Relaxed structures: IrNiGe2

Biaxial strain was applied to IrNiGe2 in the (001) plane. Positive strain is tensile. Indices refer to the conventional cell of the ordered crystal (Pmn21). The atoms and the rest of the lattice relaxed, so that the only stress is the imposed one.

IrNiGe2 (Pmn21), +1% biaxial strain in the (001) plane, relaxed in PBE (VASP):
{"group": "Pmn2_1", "cell": {"a": 3.669, "b": 5.442, "c": 6.071}, "sites": [["Ge", "2a", 0, 0.4462, 0.0912], ["Ge", "2a", 0, 0.9387, 0.4111], ["Ir", "2a", 0, 0.7547, 0.8007], ["Ni", "2a", 0, 0.252, 0.697]]}

IrNiGe2 (Pmn21), +2% biaxial strain in the (001) plane, relaxed in PBE (VASP):
{"group": "Pmn2_1", "cell": {"a": 3.705, "b": 5.496, "c": 6.001}, "sites": [["Ge", "2a", 0, 0.4446, 0.093], ["Ge", "2a", 0, 0.9393, 0.4087], ["Ir", "2a", 0, 0.7548, 0.8021], ["Ni", "2a", 0, 0.2521, 0.6963]]}

IrNiGe2 (Pmn21), +3% biaxial strain in the (001) plane, relaxed in PBE (VASP):
{"group": "Pmn2_1", "cell": {"a": 3.741, "b": 5.55, "c": 5.929}, "sites": [["Ge", "2a", 0, 0.4435, 0.0953], ["Ge", "2a", 0, 0.9397, 0.4058], ["Ir", "2a", 0, 0.7549, 0.8034], ["Ni", "2a", 0, 0.2519, 0.6955]]}

IrNiGe2 (Pmn21), +3% biaxial strain in the (001) plane, other dimensions held, relaxed in PBE (VASP):
{"group": "Pmn2_1", "cell": {"a": 3.741, "b": 5.55, "c": 6.14}, "sites": [["Ge", "2a", 0, 0.4493, 0.0924], ["Ge", "2a", 0, 0.9445, 0.411], ["Ir", "2a", 0, 0.7514, 0.7975], ["Ni", "2a", 0, 0.249, 0.6991]]}
